Computed properties of PdAuAg2Si6 (P2)

This crystal was built from PdAuAg2Sn6 (P2; itself made from AuSn4 by substitution) by replacing Sn by Si.

r2SCAN: meta-GGA DFT (VASP), gave the structure
PBEsol: plane-wave DFT (GPAW), relaxed for itself

Computing times, on virtual CPUs of a shared Intel Xeon server
Method | k-points | One run
r2SCAN (VASP) | 6×5×6 | not given
PBEsol (GPAW) | 6×5×6 | 3.8 min on 2 CPUs
SCAN (GPAW) | 6×5×6 | 5.6 min on 6 CPUs
SCAN+rVV10 (VASP) | 6×5×6 | not given
One run is the wall time to compute the 10-atom cell from scratch, at fixed geometry with those k-points, plus any analysis of its bands, orbitals and charges, which differs between methods.

A machine-learned potential finds that this structure, once disturbed, distorts and gains at least 52 meV per atom. Optical values are for the mean permittivity over polarisations, from direct transitions, broadened by 0.1 eV or more, and lack excitons, local fields and phonons. They have a k-mesh of their own (8×8×8), which can leave them a few per cent off. Free electrons have Gaussian fillings of 0.2 eV here, and an assumed damping of 0.1 eV. In tests on known metals, the reflectance of orange or red light was typically 5 points off, but up to 30 in coloured ones such as copper and gold. In tests on known crystals, the index and extinction at 193 nm were typically 0.1 off, and at times 0.6. The density of states is a broadened average over interpolated bands, and can be 20% or more from the value at the Fermi level itself.

The crystal is monoclinic, P2 (No. 3), with a = 5.474 Å, b = 5.701 Å, c = 6.031 Å, β = 116.2°. Its sites are Pd 1c (1/2, 0.461, 0); Ag 2e (0.235, 0.358, 0.289); Si 2e (0.207, 0.158, 0.704), 2e (0.471, 0.837, 0.296), 2e (0.125, 0.701, 0.718); Au 1a (0, 0.931, 0).

In r2SCAN it is unstable against its elements.

Property | r2SCAN | PBEsol
Formation energy (eV/atom) | 0.203 | 0.083
Volume per atom (Å³) | 16.89 | 16.41
Reflectance at 589 nm (%) | 61.8 | 67.4
Refractive index at 589 nm | 3.54 | 3.25
Extinction coefficient at 193 nm | 2.21 | 2.18
Density of states at E_F (states/eV per atom) | 0.31 | 0.36

It has no band gap in r2SCAN. The machine-learned potential MACE-MPA-0 has no result, as it relaxes the crystal to another structure.